Trigonal K5H4Cl from first principles

This crystal was derived from Na5H4F (R-3m) by replacing Na by K, then replacing F by Cl.

We optimised the atoms and lattice with plane-wave r2SCAN in VASP, keeping the symmetry. We then ran the hybrid HSE06 (Quantum ESPRESSO) on the result. For comparison we relaxed it with PBEsol (VASP) and the machine-learned potential PET-MAD-S 1.6.

Computing times, on virtual CPUs of a shared Intel Xeon server
Method | k-points | One run
r2SCAN (VASP) | 7×7×7 | not given
PBEsol (VASP) | 7×7×7 | not given
TPSS (VASP) | 7×7×7 | not given
HSE06 (Quantum ESPRESSO) | 4×4×4 | 79 min on 16 CPUs
PET-MAD-S 1.6 | n/a | under 1 s on 1 CPU
One run is the wall time to compute the 10-atom cell from scratch, at fixed geometry with those k-points, plus any analysis of its bands, orbitals and charges, which differs between methods.

Optical values are for the mean permittivity over polarisations, from direct transitions, broadened by 0.1 eV or more, and lack excitons, local fields and phonons. They have a k-mesh of their own (10×10×10), which can leave them a few per cent off. For HSE06 they come from the transitions of r2SCAN, all moved by the difference between the direct gaps, which can jump by a few tenths of an eV where that gap changes its k-point or its bands. The onset of absorption is not the band gap. In tests on known crystals, it was typically 23% too low in PBEsol and 8% too low in r2SCAN, but 9% too high with the hybrid HSE06. In tests on transparent crystals, the index at 589 nm was typically 11% too high in PBEsol and 6% too high in r2SCAN, and 3 or 4% off with the hybrid HSE06.

The crystal is trigonal (R-3m). Its primitive cell in extended XYZ format, in Å:
10
Lattice="2.0516 -3.5535 0 4.1033 0 0 -2.0516 1.1845 16.786" pbc="T T T"
H 0 0 4.824
H 4.103 -2.369 11.962
H 0 0 15.18
H 4.103 -2.369 1.606
Cl 2.052 -1.185 8.393
K 0 0 0
K 0 0 10.351
K 4.103 -2.369 6.435
K 2.052 -1.185 3.213
K 2.052 -1.185 13.573

Band gap (eV): r2SCAN gives 4.08, HSE06 gives 4.66, PBEsol gives 3.46
Formation energy (eV/atom): r2SCAN gives −0.668, PBEsol gives −0.561, PET-MAD-S 1.6 gives −0.674
Volume per atom (Å³): r2SCAN gives 24.48, PBEsol gives 23.85, PET-MAD-S 1.6 gives 24.34
Onset of strong absorption (10 per μm), in eV: r2SCAN gives 4.16, HSE06 gives 4.72, PBEsol gives 3.54
Reflectance at 589 nm (%): r2SCAN gives 6.1, HSE06 gives 5.4, PBEsol gives 7.9
Refractive index at 589 nm: r2SCAN gives 1.65, HSE06 gives 1.61, PBEsol gives 1.78

In r2SCAN the gap is direct.

At 0 K, PBEsol in the program Quantum ESPRESSO finds no imaginary vibration at the zone centre.